Relaxed structures: PtHgIn

In PtHgIn, one In atom in 12 (site 3 of 3) was replaced by Si, Ge or Cd. All runs used one cell of 36 atoms, in which the atoms and the lattice relaxed.

PtHgIn (P3m1), relaxed in PBEsol (Quantum ESPRESSO):
{"group": "P3m1", "cell": {"a": 4.517, "c": 10.967}, "sites": [["Hg", "1a", 0, 0, 0.4131], ["Hg", "1c", "2/3", "1/3", 0.2532], ["Hg", "1c", "2/3", "1/3", 0.7494], ["In", "1a", 0, 0, 0.9146], ["In", "1b", "1/3", "2/3", 0.0847], ["In", "1b", "1/3", "2/3", 0.585], ["Pt", "1a", 0, 0, 0.6653], ["Pt", "1b", "1/3", "2/3", 0.334], ["Pt", "1c", "2/3", "1/3", 0.0007]]}

Si substituting for In (site 3 of 3) in PtHgIn (P3m1), 1 in 12, relaxed in PBEsol (Quantum ESPRESSO):
{"group": "P3m1", "cell": {"a": 9.03, "c": 10.857}, "sites": [["Hg", "1a", 0, 0, 0.5669], ["Hg", "1b", "1/3", "2/3", 0.2515], ["Hg", "1b", "1/3", "2/3", 0.74], ["Hg", "3d", 0.3303, 0.1651, 0.7511], ["Hg", "3d", 0.3441, 0.1721, 0.2563], ["Hg", "3d", 0.5011, 0.0023, 0.5917], ["In", "1c", "2/3", "1/3", 0.4234], ["In", "1c", "2/3", "1/3", 0.9277], ["In", "3d", 0.1639, 0.3277, 0.4099], ["In", "3d", 0.1687, 0.3373, 0.9128], ["In", "3d", 0.5005, 0.0011, 0.0848], ["Pt", "1a", 0, 0, 0.2968], ["Pt", "1b", "1/3", "2/3", 0.9975], ["Pt", "1c", "2/3", "1/3", 0.6772], ["Pt", "3d", 0.002, 0.501, 0.338], ["Pt", "3d", 0.1642, 0.3285, 0.6622], ["Pt", "3d", 0.3024, 0.1512, 0.0083], ["Si", "1a", 0, 0, 0.0739]]}

Ge substituting for In (site 3 of 3) in PtHgIn (P3m1), 1 in 12, relaxed in PBEsol (Quantum ESPRESSO):
{"group": "P3m1", "cell": {"a": 9.034, "c": 10.88}, "sites": [["Ge", "1a", 0, 0, 0.0766], ["Hg", "1a", 0, 0, 0.5715], ["Hg", "1b", "1/3", "2/3", 0.2515], ["Hg", "1b", "1/3", "2/3", 0.7416], ["Hg", "3d", 0.3311, 0.1655, 0.7489], ["Hg", "3d", 0.3418, 0.1709, 0.255], ["Hg", "3d", 0.5008, 0.0016, 0.5907], ["In", "1c", "2/3", "1/3", 0.4214], ["In", "1c", "2/3", "1/3", 0.925], ["In", "3d", 0.1648, 0.3295, 0.4114], ["In", "3d", 0.1679, 0.3358, 0.9137], ["In", "3d", 0.5001, 0.0002, 0.0851], ["Pt", "1a", 0, 0, 0.3085], ["Pt", "1b", "1/3", "2/3", 0.9979], ["Pt", "1c", "2/3", "1/3", 0.6745], ["Pt", "3d", 0.0015, 0.5007, 0.3373], ["Pt", "3d", 0.1649, 0.3297, 0.6633], ["Pt", "3d", 0.316, 0.158, 0.005]]}

Cd substituting for In (site 3 of 3) in PtHgIn (P3m1), 1 in 12, relaxed in PBEsol (Quantum ESPRESSO):
{"group": "P3m1", "cell": {"a": 9.022, "c": 10.992}, "sites": [["Cd", "1a", 0, 0, 0.0876], ["Hg", "1a", 0, 0, 0.5912], ["Hg", "1b", "1/3", "2/3", 0.2505], ["Hg", "1b", "1/3", "2/3", 0.7495], ["Hg", "3d", 0.0008, 0.5004, 0.5855], ["Hg", "3d", 0.3279, 0.164, 0.248], ["Hg", "3d", 0.334, 0.167, 0.7465], ["In", "1c", "2/3", "1/3", 0.4123], ["In", "1c", "2/3", "1/3", 0.9114], ["In", "3d", 0.0001, 0.5, 0.0858], ["In", "3d", 0.1646, 0.3291, 0.9171], ["In", "3d", 0.1672, 0.3343, 0.4161], ["Pt", "1a", 0, 0, 0.3414], ["Pt", "1b", "1/3", "2/3", 0.9999], ["Pt", "1c", "2/3", "1/3", 0.6629], ["Pt", "3d", 0.1672, 0.3345, 0.667], ["Pt", "3d", 0.3389, 0.1694, 0.9978], ["Pt", "3d", 0.5004, 0.0008, 0.3339]]}
